Relaxed structures: PtPdS4

Sheets with different numbers of (100) layers were taken from layered PtPdS4, stacked as in the bulk. Indices refer to the conventional cell of the ordered crystal (P2/m). On the hexagonal axes of the simpler crystal in which Pd and Pt aren't told apart, (100) is of the type {0001}. Each sheet stands free in vacuum, and its atoms and in-plane lattice relaxed.

PtPdS4 (P2/m), relaxed in rev-vdW-DF2 (Quantum ESPRESSO):
{"group": "P2/m", "cell": {"a": 4.71, "b": 3.591, "c": 6.233, "beta": 90.09}, "sites": [["Pd", "1a", 0, 0, 0], ["Pt", "1f", 0, 0.5, 0.5], ["S", "2m", 0.2621, 0, 0.3368], ["S", "2n", 0.2582, 0.5, 0.8314]]}

A sheet of PtPdS4 (P2/m), 1 layer, relaxed in rev-vdW-DF2 (Quantum ESPRESSO):
6
Lattice="6.1219 0 0 0 3.5354 0 0 0 15.4504" pbc="T T F"
S 4.075 0 6.47
S 1.026 1.768 6.468
Pd 0 0 7.725
Pt 3.061 1.768 7.725
S 2.047 0 8.98
S 5.096 1.768 8.982

A sheet of PtPdS4 (P2/m), 2 layers, relaxed in rev-vdW-DF2 (Quantum ESPRESSO):
12
Lattice="6.1613 0 0 0 3.5573 0 0 0 20.0032" pbc="T T F"
S 4.095 0 6.302
S 1.038 1.779 6.297
Pd -0.001 0 7.551
Pt 3.082 1.779 7.56
S 2.06 0 8.79
S 5.129 1.779 8.785
S 4.092 0 11.213
S 1.022 1.779 11.218
Pt 3.07 1.779 12.443
Pd 6.152 0 12.452
S 2.057 0 13.701
S 5.114 1.779 13.706
